Relaxed structures: BiSbS3

Sheets with different numbers of (0001) layers were taken from layered BiSbS3, stacked as in the bulk. Each sheet stands free in vacuum, and its atoms and in-plane lattice relaxed.

A sheet of BiSbS3 (R3m), 1 layer, relaxed in PBE+D3(BJ) (GPAW):
5
Lattice="3.9314 0 0 -1.9657 3.4047 0 0 0 19.5366" pbc="T T F"
S 0 2.27 6.478
Bi 1.966 1.135 7.977
S 0 0 9.87
Sb 0 2.27 11.65
S 1.966 1.135 13.059

A sheet of BiSbS3 (R3m), 2 layers, relaxed in PBE+D3(BJ) (GPAW):
10
Lattice="3.9362 0 0 -1.9681 3.4088 0 0 0 28.6319" pbc="T T F"
S 0 2.273 6.462
Bi 1.968 1.136 7.957
S 0 0 9.849
Sb 0 2.273 11.621
S 1.968 1.136 13.027
S 0 0 15.604
Bi 0 2.273 17.102
S 1.968 1.136 18.987
Sb 0 0 20.766
S 0 2.273 22.17

A sheet of BiSbS3 (R3m), 3 layers, relaxed in PBE+D3(BJ) (GPAW):
15
Lattice="3.9379 0 0 -1.9689 3.4103 0 0 0 37.7273" pbc="T T F"
S 0 2.274 6.438
Bi 1.969 1.137 7.932
S 0 0 9.823
Sb 0 2.274 11.594
S 1.969 1.137 13
S 0 0 15.586
Bi 0 2.274 17.081
S 1.969 1.137 18.967
Sb 0 0 20.74
S 0 2.274 22.142
S 1.969 1.137 24.726
Bi 0 0 26.223
S 0 2.274 28.107
Sb 1.969 1.137 29.886
S 0 0 31.288
